Magnetic moments of SmScNi2Pb (P42/mnm)

The starting structure is that of Sc2Au2Sn (P42/mnm), with the Sc on one of its sites replaced by Sm, Au replaced by Ni, and Sn replaced by Pb.

Method
VASP relaxed the atoms and the lattice in PBE, with PBE PAW potentials (Sc_sv, Ni_pv, Sm_3, Pb_d), a 520 eV cutoff, Gaussian smearing of 0.1 eV and 4×4×4 k-points along the computed cell's own vectors. The spins are collinear and spin–orbit coupling is left out, so no moment has an orbital part. An atom's moment is the part within a sphere round it, so the atoms' moments needn't add up to the cell's.

Computing times, on virtual CPUs of a shared Intel Xeon server
Method | k-points | Work | Runs | Total CPU time
PBE (VASP) | 4×4×4 | 1 cell of 20 atoms, relaxed | 5 | 8.9 h
A total includes any relaxation, mostly from another method's geometry, and further runs for band edges, spin states, other properties or references, whose cells and meshes can differ.

The 4f electrons of Sm are frozen in the core, as in Sm³⁺, so no computed moment includes theirs. By Hund's rules the free ion has 0.71 μB, from spin and orbit together, and a crystal's field can lower that. The PBE formation energy is against the pure elements, each relaxed by the same method, and has no fitted corrections. In a test on known compounds, such values lay typically 0.05 eV per atom from measured enthalpies, and over 0.18 in one case of ten. It doesn't show whether the crystal is stable against other compounds.

Structure
The crystal is tetragonal (P42/mnm). Its 20-atom cell in extended XYZ format, in Å:
20
Lattice="7.4411 0 0 0 7.4411 0 0 0 7.0801" pbc="T T T"
Sc 5.028 2.413 0
Sc 2.413 5.028 0
Sc 6.134 6.134 3.54
Sc 1.307 1.307 3.54
Ni 2.848 2.848 1.565
Ni 4.593 4.593 5.516
Ni 4.593 4.593 1.565
Ni 6.569 0.872 5.105
Ni 6.569 0.872 1.976
Ni 2.848 2.848 5.516
Ni 0.872 6.569 1.976
Ni 0.872 6.569 5.105
Sm 1.237 1.237 0
Sm 6.204 6.204 0
Sm 4.958 2.483 3.54
Sm 2.483 4.958 3.54
Pb 3.721 0 1.77
Pb 3.721 0 5.31
Pb 0 3.721 1.77
Pb 0 3.721 5.31

Spin moments in μB, without the 4f electrons of Sm, in the same order of atoms:
PBE: 0.00 0.00 0.00 0.00 0.00 0.00 0.00 0.00 0.00 0.00 0.00 0.00 0.00 0.00 0.00 0.00 0.00 0.00 0.00 0.00

Results
Net spin moment of the 20-atom cell, without the 4f electrons of Sm: PBE gives 0.00 μB
Formation energy: PBE gives −0.435 eV/atom
Volume: PBE gives 19.60 Å³ per atom

In PBE the state given has no atom with a moment of 0.1 μB or more, and no gap or one of under 0.1 eV. Its spins started with sizes of 1.5 μB on Ni. The crystal was first relaxed from a start with parallel spins, and two other patterns of signs were then tried at that geometry. Both ended with much the same moments as the first. An order that wasn't tried may lie lower. The relaxation kept the symmetry of the atoms and their starting spins. Any distortions of under 0.02 Å were then averaged out.